Relaxed structures: Cr3Rh4

In Cr3Rh4, every Rh atom was replaced by Pd, Ir or Pt. Each began in the structure of Cr3Rh4, and the atoms and the lattice relaxed within its symmetry.

Cr3Rh4 (I4/mmm), relaxed in r2SCAN-L (VASP):
{"group": "I4/mmm", "cell": {"a": 2.652, "c": 25.846}, "sites": [["Cr", "2a", 0, 0, 0], ["Cr", "4e", 0, 0, 0.2848], ["Rh", "4e", 0, 0, 0.1484], ["Rh", "4e", 0, 0, 0.4327]]}

Cr3Pd4 (I4/mmm), unstable to distortion according to a learned potential, relaxed in PBEsol (VASP):
{"group": "I4/mmm", "cell": {"a": 2.627, "c": 26.598}, "sites": [["Cr", "2a", 0, 0, 0], ["Cr", "4e", 0, 0, 0.2834], ["Pd", "4e", 0, 0, 0.1487], ["Pd", "4e", 0, 0, 0.4317]]}

Cr3Pd4 (I4/mmm), unstable to distortion according to a learned potential, relaxed in r2SCAN-L (VASP):
{"group": "I4/mmm", "cell": {"a": 2.656, "c": 26.936}, "sites": [["Cr", "2a", 0, 0, 0], ["Cr", "4e", 0, 0, 0.2825], ["Pd", "4e", 0, 0, 0.1495], ["Pd", "4e", 0, 0, 0.4318]]}

Cr3Ir4 (I4/mmm), relaxed in PBEsol (VASP):
{"group": "I4/mmm", "cell": {"a": 2.658, "c": 25.735}, "sites": [["Cr", "2a", 0, 0, 0], ["Cr", "4e", 0, 0, 0.2851], ["Ir", "4e", 0, 0, 0.1483], ["Ir", "4e", 0, 0, 0.4321]]}

Cr3Ir4 (I4/mmm), relaxed in r2SCAN-L (VASP):
{"group": "I4/mmm", "cell": {"a": 2.683, "c": 25.904}, "sites": [["Cr", "2a", 0, 0, 0], ["Cr", "4e", 0, 0, 0.2848], ["Ir", "4e", 0, 0, 0.1491], ["Ir", "4e", 0, 0, 0.4325]]}

Cr3Pt4 (I4/mmm), unstable to distortion according to a learned potential, relaxed in PBEsol (VASP):
{"group": "I4/mmm", "cell": {"a": 2.654, "c": 26.71}, "sites": [["Cr", "2a", 0, 0, 0], ["Cr", "4e", 0, 0, 0.284], ["Pt", "4e", 0, 0, 0.1498], ["Pt", "4e", 0, 0, 0.4328]]}

Cr3Pt4 (I4/mmm), unstable to distortion according to a learned potential, relaxed in r2SCAN-L (VASP):
{"group": "I4/mmm", "cell": {"a": 2.682, "c": 27.018}, "sites": [["Cr", "2a", 0, 0, 0], ["Cr", "4e", 0, 0, 0.2834], ["Pt", "4e", 0, 0, 0.1505], ["Pt", "4e", 0, 0, 0.433]]}

Cr3Pt4 (I4/mmm), held on the lattice of Cr3Rh4, relaxed in r2SCAN (VASP):
{"group": "I4/mmm", "cell": {"a": 2.639, "c": 25.763}, "sites": [["Cr", "2a", 0, 0, 0], ["Cr", "4e", 0, 0, 0.283], ["Pt", "4e", 0, 0, 0.15], ["Pt", "4e", 0, 0, 0.4322]]}

Cr3Pt4 (I4/mmm), held on the lattice of Cr3Rh4, relaxed in PBEsol (VASP):
{"group": "I4/mmm", "cell": {"a": 2.626, "c": 25.618}, "sites": [["Cr", "2a", 0, 0, 0], ["Cr", "4e", 0, 0, 0.2832], ["Pt", "4e", 0, 0, 0.1497], ["Pt", "4e", 0, 0, 0.4322]]}

Cr3Pt4 (I4/mmm), held on the lattice of Cr3Rh4, relaxed in r2SCAN-L (VASP):
{"group": "I4/mmm", "cell": {"a": 2.653, "c": 25.844}, "sites": [["Cr", "2a", 0, 0, 0], ["Cr", "4e", 0, 0, 0.2825], ["Pt", "4e", 0, 0, 0.1503], ["Pt", "4e", 0, 0, 0.4323]]}
